Relaxed structures: Ag3PS4

Biaxial strain was applied to Ag3PS4 in the (001) plane. Positive strain is tensile. The atoms and the rest of the lattice relaxed, so that the only stress is the imposed one.

Ag3PS4 (Pmn21), relaxed in HISS (our DFT code):
{"group": "Pmn2_1", "cell": {"a": 7.741, "b": 6.865, "c": 6.578}, "sites": [["Ag", "2a", 0, 0.8595, 0.0177], ["Ag", "4b", 0.2383, 0.6883, 0.5423], ["P", "2a", 0, 0.1872, 0.5235], ["S", "2a", 0, 0.1893, 0.8322], ["S", "2a", 0, 0.9116, 0.4087], ["S", "4b", 0.2165, 0.3294, 0.4239]]}

Ag3PS4 (Pmn21), +0.5% biaxial strain in the (001) plane, relaxed in HSE06 (our DFT code):
{"group": "Pmn2_1", "cell": {"a": 7.79, "b": 6.916, "c": 6.565}, "sites": [["Ag", "2a", 0, 0.8595, 0.0146], ["Ag", "4b", 0.2369, 0.6889, 0.5417], ["P", "2a", 0, 0.1873, 0.524], ["S", "2a", 0, 0.1897, 0.8357], ["S", "2a", 0, 0.9115, 0.4077], ["S", "4b", 0.2171, 0.3303, 0.4245]]}

Ag3PS4 (Pmn21), +0.5% biaxial strain in the (001) plane, relaxed in PBEsol (our DFT code):
{"group": "Pmn2_1", "cell": {"a": 7.587, "b": 6.803, "c": 6.425}, "sites": [["Ag", "2a", 0, 0.8553, 0.0054], ["Ag", "4b", 0.2304, 0.6917, 0.5452], ["P", "2a", 0, 0.1884, 0.5257], ["S", "2a", 0, 0.1904, 0.8461], ["S", "2a", 0, 0.9094, 0.3975], ["S", "4b", 0.2238, 0.3379, 0.4247]]}

Ag3PS4 (Pmn21), +0.5% biaxial strain in the (001) plane, relaxed in r2SCAN (our DFT code):
{"group": "Pmn2_1", "cell": {"a": 7.679, "b": 6.931, "c": 6.467}, "sites": [["Ag", "2a", 0, 0.8464, 0.987], ["Ag", "4b", 0.2207, 0.7034, 0.5505], ["P", "2a", 0, 0.1956, 0.5282], ["S", "2a", 0, 0.1903, 0.8449], ["S", "2a", 0, 0.9267, 0.3922], ["S", "4b", 0.2188, 0.3452, 0.4306]]}

Ag3PS4 (Pmn21), +0.5% biaxial strain in the (001) plane, relaxed in r2SCAN+D3(BJ)-ATM (our DFT code):
{"group": "Pmn2_1", "cell": {"a": 7.605, "b": 6.974, "c": 6.35}, "sites": [["Ag", "2a", 0, 0.8388, 0.9684], ["Ag", "4b", 0.2106, 0.7108, 0.5532], ["P", "2a", 0, 0.2012, 0.5314], ["S", "2a", 0, 0.1881, 0.8533], ["S", "2a", 0, 0.9386, 0.3835], ["S", "4b", 0.2191, 0.3536, 0.4358]]}

Ag3PS4 (Pmn21), +0.5% biaxial strain in the (001) plane, relaxed in LDA (SIESTA):
{"group": "Pmn2_1", "cell": {"a": 7.465, "b": 6.896, "c": 6.196}, "sites": [["Ag", "2a", 0, 0.8377, 0.9555], ["Ag", "4b", 0.2075, 0.7142, 0.5543], ["P", "2a", 0, 0.2019, 0.5335], ["S", "2a", 0, 0.1881, 0.8673], ["S", "2a", 0, 0.9374, 0.3726], ["S", "4b", 0.2241, 0.3607, 0.4384]]}

Ag3PS4 (Pmn21), +1% biaxial strain in the (001) plane, relaxed in HSE06 (our DFT code):
{"group": "Pmn2_1", "cell": {"a": 7.829, "b": 6.951, "c": 6.537}, "sites": [["Ag", "2a", 0, 0.8585, 0.0128], ["Ag", "4b", 0.2363, 0.6888, 0.5401], ["P", "2a", 0, 0.1873, 0.5245], ["S", "2a", 0, 0.1892, 0.8378], ["S", "2a", 0, 0.9126, 0.4083], ["S", "4b", 0.2162, 0.33, 0.4253]]}

Ag3PS4 (Pmn21), +1% biaxial strain in the (001) plane, relaxed in PBEsol (our DFT code):
{"group": "Pmn2_1", "cell": {"a": 7.625, "b": 6.836, "c": 6.389}, "sites": [["Ag", "2a", 0, 0.8521, 0.0009], ["Ag", "4b", 0.2288, 0.6927, 0.5442], ["P", "2a", 0, 0.1889, 0.5266], ["S", "2a", 0, 0.1894, 0.8491], ["S", "2a", 0, 0.9114, 0.397], ["S", "4b", 0.2228, 0.3388, 0.4261]]}

Ag3PS4 (Pmn21), +1% biaxial strain in the (001) plane, relaxed in r2SCAN (our DFT code):
{"group": "Pmn2_1", "cell": {"a": 7.717, "b": 6.965, "c": 6.418}, "sites": [["Ag", "2a", 0, 0.8411, 0.9781], ["Ag", "4b", 0.2176, 0.7061, 0.5506], ["P", "2a", 0, 0.1968, 0.5299], ["S", "2a", 0, 0.1887, 0.8491], ["S", "2a", 0, 0.9303, 0.3901], ["S", "4b", 0.2175, 0.3473, 0.433]]}

Ag3PS4 (Pmn21), +1% biaxial strain in the (001) plane, relaxed in r2SCAN+D3(BJ)-ATM (our DFT code):
{"group": "Pmn2_1", "cell": {"a": 7.643, "b": 7.009, "c": 6.318}, "sites": [["Ag", "2a", 0, 0.8364, 0.9649], ["Ag", "4b", 0.2099, 0.7107, 0.5517], ["P", "2a", 0, 0.2011, 0.5324], ["S", "2a", 0, 0.1866, 0.856], ["S", "2a", 0, 0.9396, 0.3835], ["S", "4b", 0.2182, 0.3534, 0.4371]]}

Ag3PS4 (Pmn21), +1% biaxial strain in the (001) plane, relaxed in LDA (SIESTA):
{"group": "Pmn2_1", "cell": {"a": 7.502, "b": 6.93, "c": 6.165}, "sites": [["Ag", "2a", 0, 0.8354, 0.9537], ["Ag", "4b", 0.2074, 0.7139, 0.5526], ["P", "2a", 0, 0.2017, 0.5342], ["S", "2a", 0, 0.1858, 0.8696], ["S", "2a", 0, 0.938, 0.3729], ["S", "4b", 0.2233, 0.3602, 0.4394]]}

Ag3PS4 (Pmn21), +1.5% biaxial strain in the (001) plane, relaxed in HSE06 (our DFT code):
{"group": "Pmn2_1", "cell": {"a": 7.868, "b": 6.985, "c": 6.51}, "sites": [["Ag", "2a", 0, 0.8578, 0.0118], ["Ag", "4b", 0.236, 0.6885, 0.5385], ["P", "2a", 0, 0.1874, 0.5249], ["S", "2a", 0, 0.1888, 0.8397], ["S", "2a", 0, 0.9134, 0.4091], ["S", "4b", 0.2154, 0.3297, 0.4259]]}

Ag3PS4 (Pmn21), +1.5% biaxial strain in the (001) plane, relaxed in PBEsol (our DFT code):
{"group": "Pmn2_1", "cell": {"a": 7.662, "b": 6.87, "c": 6.353}, "sites": [["Ag", "2a", 0, 0.8488, 0.9963], ["Ag", "4b", 0.2272, 0.6938, 0.5434], ["P", "2a", 0, 0.1894, 0.5276], ["S", "2a", 0, 0.1884, 0.8521], ["S", "2a", 0, 0.9134, 0.3963], ["S", "4b", 0.2217, 0.3397, 0.4276]]}

Ag3PS4 (Pmn21), +1.5% biaxial strain in the (001) plane, relaxed in r2SCAN (our DFT code):
{"group": "Pmn2_1", "cell": {"a": 7.756, "b": 7.0, "c": 6.379}, "sites": [["Ag", "2a", 0, 0.8377, 0.9728], ["Ag", "4b", 0.2161, 0.7073, 0.5499], ["P", "2a", 0, 0.1973, 0.531], ["S", "2a", 0, 0.187, 0.8522], ["S", "2a", 0, 0.9323, 0.3893], ["S", "4b", 0.2165, 0.348, 0.4346]]}

Ag3PS4 (Pmn21), +1.5% biaxial strain in the (001) plane, relaxed in r2SCAN+D3(BJ)-ATM (our DFT code):
{"group": "Pmn2_1", "cell": {"a": 7.681, "b": 7.044, "c": 6.283}, "sites": [["Ag", "2a", 0, 0.8338, 0.9624], ["Ag", "4b", 0.2092, 0.7109, 0.5502], ["P", "2a", 0, 0.201, 0.5333], ["S", "2a", 0, 0.1849, 0.8586], ["S", "2a", 0, 0.9406, 0.3834], ["S", "4b", 0.2173, 0.3532, 0.4382]]}

Ag3PS4 (Pmn21), +1.5% biaxial strain in the (001) plane, relaxed in HISS (our DFT code):
{"group": "Pmn2_1", "cell": {"a": 7.856, "b": 6.968, "c": 6.495}, "sites": [["Ag", "2a", 0, 0.8574, 0.0137], ["Ag", "4b", 0.2368, 0.6874, 0.5373], ["P", "2a", 0, 0.1873, 0.5249], ["S", "2a", 0, 0.1884, 0.8382], ["S", "2a", 0, 0.9144, 0.4109], ["S", "4b", 0.2141, 0.3284, 0.4261]]}

Ag3PS4 (Pmn21), +1.5% biaxial strain in the (001) plane, relaxed in LDA (SIESTA):
{"group": "Pmn2_1", "cell": {"a": 7.539, "b": 6.965, "c": 6.136}, "sites": [["Ag", "2a", 0, 0.8332, 0.9523], ["Ag", "4b", 0.2077, 0.7139, 0.5509], ["P", "2a", 0, 0.2015, 0.5347], ["S", "2a", 0, 0.1837, 0.8716], ["S", "2a", 0, 0.9384, 0.3734], ["S", "4b", 0.2226, 0.3598, 0.4404]]}

Ag3PS4 (Pmn21), +1.5% biaxial strain in the (001) plane, other dimensions held, relaxed in HSE06 (our DFT code):
{"group": "Pmn2_1", "cell": {"a": 7.868, "b": 6.985, "c": 6.595}, "sites": [["Ag", "2a", 0, 0.8619, 0.0169], ["Ag", "4b", 0.2384, 0.6868, 0.5395], ["P", "2a", 0, 0.1861, 0.5239], ["S", "2a", 0, 0.1892, 0.8352], ["S", "2a", 0, 0.9112, 0.4107], ["S", "4b", 0.2157, 0.3275, 0.4244]]}

Ag3PS4 (Pmn21), +1.5% biaxial strain in the (001) plane, other dimensions held, relaxed in PBEsol (our DFT code):
{"group": "Pmn2_1", "cell": {"a": 7.662, "b": 6.87, "c": 6.463}, "sites": [["Ag", "2a", 0, 0.8572, 0.0116], ["Ag", "4b", 0.2345, 0.6869, 0.5415], ["P", "2a", 0, 0.1858, 0.5251], ["S", "2a", 0, 0.1881, 0.8449], ["S", "2a", 0, 0.9063, 0.403], ["S", "4b", 0.2228, 0.3333, 0.4234]]}

Ag3PS4 (Pmn21), +1.5% biaxial strain in the (001) plane, other dimensions held, relaxed in r2SCAN (our DFT code):
{"group": "Pmn2_1", "cell": {"a": 7.756, "b": 7.0, "c": 6.526}, "sites": [["Ag", "2a", 0, 0.8529, 0.0008], ["Ag", "4b", 0.228, 0.6944, 0.5446], ["P", "2a", 0, 0.1909, 0.5266], ["S", "2a", 0, 0.189, 0.8415], ["S", "2a", 0, 0.92, 0.4008], ["S", "4b", 0.2182, 0.3371, 0.4277]]}

Ag3PS4 (Pmn21), +1.5% biaxial strain in the (001) plane, other dimensions held, relaxed in r2SCAN+D3(BJ)-ATM (our DFT code):
{"group": "Pmn2_1", "cell": {"a": 7.681, "b": 7.044, "c": 6.389}, "sites": [["Ag", "2a", 0, 0.8405, 0.9729], ["Ag", "4b", 0.2137, 0.706, 0.5501], ["P", "2a", 0, 0.1979, 0.5312], ["S", "2a", 0, 0.1869, 0.8519], ["S", "2a", 0, 0.9351, 0.3885], ["S", "4b", 0.2179, 0.3488, 0.4349]]}

Ag3PS4 (Pmn21), +1.5% biaxial strain in the (001) plane, other dimensions held, relaxed in LDA (SIESTA):
{"group": "Pmn2_1", "cell": {"a": 7.539, "b": 6.965, "c": 6.23}, "sites": [["Ag", "2a", 0, 0.8372, 0.9558], ["Ag", "4b", 0.2093, 0.7116, 0.5529], ["P", "2a", 0, 0.1993, 0.5336], ["S", "2a", 0, 0.186, 0.8665], ["S", "2a", 0, 0.935, 0.3764], ["S", "4b", 0.2229, 0.3573, 0.4382]]}
